Relaxed structures: PtPd2NiSi4

Biaxial strain was applied to PtPd2NiSi4 in the (001) plane. Positive strain is tensile. Indices refer to the conventional cell of the ordered crystal (Pm). The atoms and the rest of the lattice relaxed, so that the only stress is the imposed one.

PtPd2NiSi4 (Pm), relaxed in PBEsol (VASP):
{"group": "Pm", "cell": {"a": 5.432, "b": 3.476, "c": 5.927, "beta": 90.18}, "sites": [["Ni", "1b", 0.9945, 0.5, 0.192], ["Pd", "1a", 0.0053, 0, 0.8163], ["Pd", "1a", 0.5023, 0, 0.6931], ["Pt", "1b", 0.4935, 0.5, 0.3071], ["Si", "1a", 0.1661, 0, 0.4083], ["Si", "1a", 0.6906, 0, 0.0888], ["Si", "1b", 0.3148, 0.5, 0.9274], ["Si", "1b", 0.8329, 0.5, 0.567]]}

PtPd2NiSi4 (Pm), relaxed in LDA (SIESTA):
{"group": "Pm", "cell": {"a": 5.408, "b": 3.449, "c": 5.904, "beta": 90.19}, "sites": [["Ni", "1b", 0.9941, 0.5, 0.1917], ["Pd", "1a", 0.0055, 0, 0.8169], ["Pd", "1a", 0.5023, 0, 0.6927], ["Pt", "1b", 0.4932, 0.5, 0.3079], ["Si", "1a", 0.1645, 0, 0.4077], ["Si", "1a", 0.6915, 0, 0.0889], ["Si", "1b", 0.3151, 0.5, 0.9273], ["Si", "1b", 0.8339, 0.5, 0.5669]]}

PtPd2NiSi4 (Pm), -1.5% biaxial strain in the (001) plane, relaxed in PBEsol (VASP):
{"group": "Pm", "cell": {"a": 5.351, "b": 3.424, "c": 6.024, "beta": 90.23}, "sites": [["Ni", "1b", 0.9935, 0.5, 0.1916], ["Pd", "1a", 0.0055, 0, 0.8159], ["Pd", "1a", 0.5028, 0, 0.6929], ["Pt", "1b", 0.4926, 0.5, 0.3069], ["Si", "1a", 0.1648, 0, 0.4113], ["Si", "1a", 0.6915, 0, 0.0864], ["Si", "1b", 0.316, 0.5, 0.9307], ["Si", "1b", 0.8332, 0.5, 0.5645]]}

PtPd2NiSi4 (Pm), -1.5% biaxial strain in the (001) plane, relaxed in LDA (SIESTA):
{"group": "Pm", "cell": {"a": 5.327, "b": 3.397, "c": 6.0, "beta": 90.24}, "sites": [["Ni", "1b", 0.9933, 0.5, 0.1912], ["Pd", "1a", 0.0056, 0, 0.8165], ["Pd", "1a", 0.5026, 0, 0.6924], ["Pt", "1b", 0.4925, 0.5, 0.3078], ["Si", "1a", 0.1633, 0, 0.4106], ["Si", "1a", 0.6921, 0, 0.0864], ["Si", "1b", 0.3164, 0.5, 0.9307], ["Si", "1b", 0.8342, 0.5, 0.5644]]}

PtPd2NiSi4 (Pm), -0.75% biaxial strain in the (001) plane, relaxed in PBEsol (VASP):
{"group": "Pm", "cell": {"a": 5.392, "b": 3.45, "c": 5.975, "beta": 90.2}, "sites": [["Ni", "1b", 0.9939, 0.5, 0.1918], ["Pd", "1a", 0.0055, 0, 0.816], ["Pd", "1a", 0.5026, 0, 0.693], ["Pt", "1b", 0.493, 0.5, 0.307], ["Si", "1a", 0.1655, 0, 0.4098], ["Si", "1a", 0.6911, 0, 0.0876], ["Si", "1b", 0.3154, 0.5, 0.9291], ["Si", "1b", 0.833, 0.5, 0.5657]]}

PtPd2NiSi4 (Pm), -0.75% biaxial strain in the (001) plane, relaxed in LDA (SIESTA):
{"group": "Pm", "cell": {"a": 5.368, "b": 3.423, "c": 5.951, "beta": 90.21}, "sites": [["Ni", "1b", 0.9937, 0.5, 0.1915], ["Pd", "1a", 0.0055, 0, 0.8167], ["Pd", "1a", 0.5025, 0, 0.6926], ["Pt", "1b", 0.4928, 0.5, 0.3079], ["Si", "1a", 0.1639, 0, 0.4092], ["Si", "1a", 0.6917, 0, 0.0876], ["Si", "1b", 0.3158, 0.5, 0.929], ["Si", "1b", 0.8341, 0.5, 0.5656]]}

PtPd2NiSi4 (Pm), +0.75% biaxial strain in the (001) plane, relaxed in PBEsol (VASP):
{"group": "Pm", "cell": {"a": 5.473, "b": 3.502, "c": 5.88, "beta": 90.16}, "sites": [["Ni", "1b", 0.9951, 0.5, 0.1922], ["Pd", "1a", 0.0051, 0, 0.8166], ["Pd", "1a", 0.5019, 0, 0.6931], ["Pt", "1b", 0.494, 0.5, 0.3072], ["Si", "1a", 0.1667, 0, 0.4068], ["Si", "1a", 0.6901, 0, 0.09], ["Si", "1b", 0.3142, 0.5, 0.9258], ["Si", "1b", 0.8328, 0.5, 0.5683]]}

PtPd2NiSi4 (Pm), +0.75% biaxial strain in the (001) plane, relaxed in LDA (SIESTA):
{"group": "Pm", "cell": {"a": 5.449, "b": 3.475, "c": 5.856, "beta": 90.17}, "sites": [["Ni", "1b", 0.9946, 0.5, 0.1919], ["Pd", "1a", 0.0054, 0, 0.8173], ["Pd", "1a", 0.502, 0, 0.6927], ["Pt", "1b", 0.4936, 0.5, 0.3081], ["Si", "1a", 0.1651, 0, 0.4061], ["Si", "1a", 0.691, 0, 0.0902], ["Si", "1b", 0.3145, 0.5, 0.9256], ["Si", "1b", 0.8339, 0.5, 0.5682]]}

PtPd2NiSi4 (Pm), +1.5% biaxial strain in the (001) plane, relaxed in PBEsol (VASP):
{"group": "Pm", "cell": {"a": 5.514, "b": 3.528, "c": 5.835, "beta": 90.14}, "sites": [["Ni", "1b", 0.9959, 0.5, 0.1924], ["Pd", "1a", 0.0049, 0, 0.817], ["Pd", "1a", 0.5014, 0, 0.6932], ["Pt", "1b", 0.4947, 0.5, 0.3072], ["Si", "1a", 0.1674, 0, 0.4052], ["Si", "1a", 0.6896, 0, 0.0912], ["Si", "1b", 0.3135, 0.5, 0.9241], ["Si", "1b", 0.8326, 0.5, 0.5697]]}

PtPd2NiSi4 (Pm), +1.5% biaxial strain in the (001) plane, relaxed in LDA (SIESTA):
{"group": "Pm", "cell": {"a": 5.489, "b": 3.5, "c": 5.809, "beta": 90.14}, "sites": [["Ni", "1b", 0.9953, 0.5, 0.1921], ["Pd", "1a", 0.0053, 0, 0.8177], ["Pd", "1a", 0.5016, 0, 0.6928], ["Pt", "1b", 0.4941, 0.5, 0.3081], ["Si", "1a", 0.1656, 0, 0.4045], ["Si", "1a", 0.6907, 0, 0.0914], ["Si", "1b", 0.3138, 0.5, 0.9239], ["Si", "1b", 0.8337, 0.5, 0.5695]]}

PtPd2NiSi4 (Pm), +1.5% biaxial strain in the (001) plane, other dimensions held, relaxed in PBEsol (VASP):
{"group": "Pm", "cell": {"a": 5.514, "b": 3.528, "c": 5.927, "beta": 90.18}, "sites": [["Ni", "1b", 0.9968, 0.5, 0.1937], ["Pd", "1a", 0.0037, 0, 0.8158], ["Pd", "1a", 0.5004, 0, 0.6937], ["Pt", "1b", 0.4957, 0.5, 0.3059], ["Si", "1a", 0.1687, 0, 0.4071], ["Si", "1a", 0.6906, 0, 0.0899], ["Si", "1b", 0.3127, 0.5, 0.9259], ["Si", "1b", 0.8315, 0.5, 0.5682]]}

PtPd2NiSi4 (Pm), +1.5% biaxial strain in the (001) plane, other dimensions held, relaxed in LDA (SIESTA):
{"group": "Pm", "cell": {"a": 5.489, "b": 3.5, "c": 5.904, "beta": 90.19}, "sites": [["Ni", "1b", 0.9961, 0.5, 0.1933], ["Pd", "1a", 0.004, 0, 0.8165], ["Pd", "1a", 0.5004, 0, 0.6932], ["Pt", "1b", 0.4951, 0.5, 0.3068], ["Si", "1a", 0.167, 0, 0.4063], ["Si", "1a", 0.6919, 0, 0.0902], ["Si", "1b", 0.3129, 0.5, 0.9257], ["Si", "1b", 0.8325, 0.5, 0.5681]]}
